Relaxed structures: K5PdO2I

In K5PdO2I, one K atom in 20 (14-fold site) was replaced by Ca, Sr or Ba. All runs used one cell of 36 atoms, in which the atoms and the lattice relaxed.

K5PdO2I (P4/mmm), relaxed in r2SCAN+SOC:
{"group": "P4/mmm", "cell": {"a": 5.302, "c": 9.235}, "sites": [["I", "1c", 0.5, 0.5, 0], ["K", "1a", 0, 0, 0], ["K", "4i", 0, 0.5, 0.2926], ["O", "2g", 0, 0, 0.2759], ["Pd", "1b", 0, 0, 0.5]]}

Ca substituting for K (14-fold site) in K5PdO2I (P4/mmm), 1 in 20, relaxed in r2SCAN:
{"group": "I4/mmm", "cell": {"a": 10.64, "c": 18.142}, "sites": [["Ca", "2a", 0, 0, 0], ["I", "8h", 0.2426, 0.2426, 0], ["K", "2b", 0, 0, 0.5], ["K", "4c", 0, 0.5, 0], ["K", "16n", 0, 0.251, 0.3508], ["K", "16n", 0, 0.2531, 0.1463], ["O", "4e", 0, 0, 0.1197], ["O", "4e", 0, 0, 0.3541], ["O", "8g", 0, 0.5, 0.1366], ["Pd", "4d", 0, 0.5, 0.25], ["Pd", "4e", 0, 0, 0.2404]]}

Ca substituting for K (14-fold site) in K5PdO2I (P4/mmm), 1 in 20, relaxed in PBEsol:
{"group": "I4/mmm", "cell": {"a": 10.612, "c": 17.963}, "sites": [["Ca", "2a", 0, 0, 0], ["I", "8h", 0.2427, 0.2427, 0], ["K", "2b", 0, 0, 0.5], ["K", "4c", 0, 0.5, 0], ["K", "16n", 0, 0.251, 0.3513], ["K", "16n", 0, 0.253, 0.1453], ["O", "4e", 0, 0, 0.1205], ["O", "4e", 0, 0, 0.3527], ["O", "8g", 0, 0.5, 0.1369], ["Pd", "4d", 0, 0.5, 0.25], ["Pd", "4e", 0, 0, 0.2395]]}

Ca substituting for K (14-fold site) in K5PdO2I (P4/mmm), 1 in 20, relaxed in r2SCAN+SOC:
{"group": "I4/mmm", "cell": {"a": 10.644, "c": 18.142}, "sites": [["Ca", "2a", 0, 0, 0], ["I", "8h", 0.2427, 0.2427, 0], ["K", "2b", 0, 0, 0.5], ["K", "4c", 0, 0.5, 0], ["K", "16n", 0, 0.251, 0.3508], ["K", "16n", 0, 0.2531, 0.1463], ["O", "4e", 0, 0, 0.1197], ["O", "4e", 0, 0, 0.354], ["O", "8g", 0, 0.5, 0.1366], ["Pd", "4d", 0, 0.5, 0.25], ["Pd", "4e", 0, 0, 0.2404]]}

Ca substituting for K (14-fold site) in K5PdO2I (P4/mmm), 1 in 20, relaxed in HSE06:
{"group": "I4/mmm", "cell": {"a": 10.715, "c": 18.15}, "sites": [["Ca", "2a", 0, 0, 0], ["I", "8h", 0.2427, 0.2427, 0], ["K", "2b", 0, 0, 0.5], ["K", "4c", 0, 0.5, 0], ["K", "16n", 0, 0.2507, 0.3505], ["K", "16n", 0, 0.2539, 0.1456], ["O", "4e", 0, 0, 0.1192], ["O", "4e", 0, 0, 0.353], ["O", "8g", 0, 0.5, 0.137], ["Pd", "4d", 0, 0.5, 0.25], ["Pd", "4e", 0, 0, 0.2394]]}

Sr substituting for K (14-fold site) in K5PdO2I (P4/mmm), 1 in 20, relaxed in r2SCAN:
{"group": "I4/mmm", "cell": {"a": 10.64, "c": 18.305}, "sites": [["I", "8h", 0.241, 0.241, 0], ["K", "2b", 0, 0, 0.5], ["K", "4c", 0, 0.5, 0], ["K", "16n", 0, 0.2509, 0.3521], ["K", "16n", 0, 0.2533, 0.1496], ["O", "4e", 0, 0, 0.1273], ["O", "4e", 0, 0, 0.3578], ["O", "8g", 0, 0.5, 0.1371], ["Pd", "4d", 0, 0.5, 0.25], ["Pd", "4e", 0, 0, 0.245], ["Sr", "2a", 0, 0, 0]]}

Sr substituting for K (14-fold site) in K5PdO2I (P4/mmm), 1 in 20, relaxed in PBEsol:
{"group": "I4/mmm", "cell": {"a": 10.612, "c": 18.123}, "sites": [["I", "8h", 0.2402, 0.2402, 0], ["K", "2b", 0, 0, 0.5], ["K", "4c", 0, 0.5, 0], ["K", "16n", 0, 0.251, 0.3527], ["K", "16n", 0, 0.2533, 0.1487], ["O", "4e", 0, 0, 0.128], ["O", "4e", 0, 0, 0.3568], ["O", "8g", 0, 0.5, 0.1374], ["Pd", "4d", 0, 0.5, 0.25], ["Pd", "4e", 0, 0, 0.2444], ["Sr", "2a", 0, 0, 0]]}

Sr substituting for K (14-fold site) in K5PdO2I (P4/mmm), 1 in 20, relaxed in r2SCAN+SOC:
{"group": "I4/mmm", "cell": {"a": 10.644, "c": 18.302}, "sites": [["I", "8h", 0.2413, 0.2413, 0], ["K", "2b", 0, 0, 0.5], ["K", "4c", 0, 0.5, 0], ["K", "16n", 0, 0.2509, 0.3521], ["K", "16n", 0, 0.2533, 0.1496], ["O", "4e", 0, 0, 0.1273], ["O", "4e", 0, 0, 0.3578], ["O", "8g", 0, 0.5, 0.1371], ["Pd", "4d", 0, 0.5, 0.25], ["Pd", "4e", 0, 0, 0.2449], ["Sr", "2a", 0, 0, 0]]}

Sr substituting for K (14-fold site) in K5PdO2I (P4/mmm), 1 in 20, relaxed in HSE06:
{"group": "I4/mmm", "cell": {"a": 10.712, "c": 18.302}, "sites": [["I", "8h", 0.2406, 0.2406, 0], ["K", "2b", 0, 0, 0.5], ["K", "4c", 0, 0.5, 0], ["K", "16n", 0, 0.2507, 0.3517], ["K", "16n", 0, 0.254, 0.1489], ["O", "4e", 0, 0, 0.1268], ["O", "4e", 0, 0, 0.3569], ["O", "8g", 0, 0.5, 0.1375], ["Pd", "4d", 0, 0.5, 0.25], ["Pd", "4e", 0, 0, 0.2441], ["Sr", "2a", 0, 0, 0]]}

Ba substituting for K (14-fold site) in K5PdO2I (P4/mmm), 1 in 20, relaxed in r2SCAN:
{"group": "I4/mmm", "cell": {"a": 10.66, "c": 18.416}, "sites": [["Ba", "2a", 0, 0, 0], ["I", "8h", 0.2459, 0.2459, 0], ["K", "2b", 0, 0, 0.5], ["K", "4c", 0, 0.5, 0], ["K", "16n", 0, 0.2506, 0.353], ["K", "16n", 0, 0.2543, 0.1517], ["O", "4e", 0, 0, 0.1323], ["O", "4e", 0, 0, 0.3598], ["O", "8g", 0, 0.5, 0.1374], ["Pd", "4d", 0, 0.5, 0.25], ["Pd", "4e", 0, 0, 0.2478]]}

Ba substituting for K (14-fold site) in K5PdO2I (P4/mmm), 1 in 20, relaxed in PBEsol:
{"group": "I4/mmm", "cell": {"a": 10.621, "c": 18.236}, "sites": [["Ba", "2a", 0, 0, 0], ["I", "8h", 0.2441, 0.2441, 0], ["K", "2b", 0, 0, 0.5], ["K", "4c", 0, 0.5, 0], ["K", "16n", 0, 0.2508, 0.3534], ["K", "16n", 0, 0.2542, 0.1511], ["O", "4e", 0, 0, 0.1327], ["O", "4e", 0, 0, 0.3591], ["O", "8g", 0, 0.5, 0.1377], ["Pd", "4d", 0, 0.5, 0.25], ["Pd", "4e", 0, 0, 0.2474]]}

Ba substituting for K (14-fold site) in K5PdO2I (P4/mmm), 1 in 20, relaxed in r2SCAN+SOC:
{"group": "I4/mmm", "cell": {"a": 10.662, "c": 18.412}, "sites": [["Ba", "2a", 0, 0, 0], ["I", "8h", 0.2458, 0.2458, 0], ["K", "2b", 0, 0, 0.5], ["K", "4c", 0, 0.5, 0], ["K", "16n", 0, 0.2506, 0.353], ["K", "16n", 0, 0.2543, 0.1517], ["O", "4e", 0, 0, 0.1323], ["O", "4e", 0, 0, 0.3597], ["O", "8g", 0, 0.5, 0.1374], ["Pd", "4d", 0, 0.5, 0.25], ["Pd", "4e", 0, 0, 0.2478]]}

Ba substituting for K (14-fold site) in K5PdO2I (P4/mmm), 1 in 20, relaxed in HSE06:
{"group": "I4/mmm", "cell": {"a": 10.731, "c": 18.415}, "sites": [["Ba", "2a", 0, 0, 0], ["I", "8h", 0.2448, 0.2448, 0], ["K", "2b", 0, 0, 0.5], ["K", "4c", 0, 0.5, 0], ["K", "16n", 0, 0.2504, 0.3527], ["K", "16n", 0, 0.255, 0.1512], ["O", "4e", 0, 0, 0.1317], ["O", "4e", 0, 0, 0.3589], ["O", "8g", 0, 0.5, 0.1378], ["Pd", "4d", 0, 0.5, 0.25], ["Pd", "4e", 0, 0, 0.2469]]}
